Computed properties of BeZnBr4 (I222)

BeZnBr4 was derived from BeZnI4 (I222) by replacing I by Br.

Method
The geometry is from HSE06+D3 (VASP, 450 eV cutoff) under symmetry constraints. Single-point runs followed with LAK (VASP). Values from r2SCAN+D3(BJ) (our DFT code) and the machine-learned potential SevenNet-l3i5+D3(BJ) follow a separate relaxation.

Computing times, on virtual CPUs of a shared AMD EPYC server
Method | k-points | One run
HSE06+D3 (VASP) | 2×2×2 | not given
r2SCAN+D3(BJ) (our DFT code) | 6×6×6 | 56 s on 1 CPU
LAK (VASP) | 6×6×6 | not given
TASK (GPAW) | 6×6×6 | not given
HISS+SOC (our DFT code) | 3×3×3 | 2 min on 2 CPUs
HSE06+BSE (VASP) | 5×5×5 | not given
SevenNet-l3i5+D3(BJ) | n/a | under 1 s on 1 CPU
One run is the wall time to compute the 6-atom cell from scratch, at fixed geometry with those k-points, plus any analysis of its bands, orbitals and charges, which differs between methods. Semilocal runs correct the energies, forces and stresses of HSE06+D3 (VASP) for a coarse k-mesh, and a single run's time leaves them out. The time of a method with +BSE in its name includes its semilocal bands and screening, but not the run whose gap it borrows.

The formation energy's elemental references include the Br2 molecule. HSE06+D3 (VASP): In tests on layered crystals, this functional mostly had a layer's own lattice within 1%, but put the layers 2 to 3% too far apart. The HSE06+D3 k-mesh is coarse, which can put its gap about 0.1 eV off.

Structure
The crystal is orthorhombic (I222). Its primitive cell in POSCAR format:
BeZnBr4
1.0
-2.9967 2.859 5.3453
2.9967 -2.859 5.3453
2.9967 2.859 -5.3453
Be Zn Br
1 1 4
Direct
0 0.5 0.5
0 0 0
0.6671 0.6049 0.5043
0.1007 0.1628 0.4957
0.3329 0.8372 0.9378
0.8993 0.3951 0.0622

Be has 4 Br at 2.20 Å; Zn has 4 Br at 2.42 Å.

Properties
Property | Method and value
Band gap (eV) | HSE06+D3 gives 5.43, r2SCAN+D3(BJ) gives 4.67, LAK gives 4.82
Formation energy (eV/atom) | r2SCAN+D3(BJ) gives −1.232, SevenNet-l3i5+D3(BJ) gives −1.114
Volume per atom (Å³) | HSE06+D3 gives 30.53, r2SCAN+D3(BJ) gives 28.57, SevenNet-l3i5+D3(BJ) gives 27.80
Bulk modulus (GPa) | SevenNet-l3i5+D3(BJ) gives 12
Harmonic-mean electron mass (m_e) | r2SCAN+D3(BJ) gives 0.441
Shear modulus (GPa) | SevenNet-l3i5+D3(BJ) gives 6

In HSE06+D3 the gap is direct; the valence edge is mainly Br p; the conduction edge is mainly Zn s, Br s and Br p. TASK in the program GPAW disagrees on the harmonic-mean electron mass, giving 0.900 m_e. Excitons were added by the Bethe-Salpeter equation (HSE06+BSE, in VASP), on PBEsol bands moved rigidly to the gap of HSE06+D3. In tests, such excitons' binding energies lay up to 35% above those of published calculations. The ions are held still. In a polar crystal their screening weakens the real binding, at times severalfold if it is well under 1 eV. The equation's k-mesh and limited bands can put its refractive index 5% off, or 10% near the absorption edge. HSE06's gap is often 1 to 3 eV too narrow in a wide-gap crystal, and about 1 eV in a thin film, which puts the excitons too low by as much, and an index up to 15% too high. In HSE06+BSE, the lowest direct exciton's binding energy is 1.00 eV, the lowest bright exciton's energy is 4.45 eV and the mean refractive index at 589 nm is 1.93. The binding energy counts from the smallest direct gap, and that exciton is dark or weak.

Stability
At 0 K, HSE06+D3 finds no imaginary vibration at the zone centre.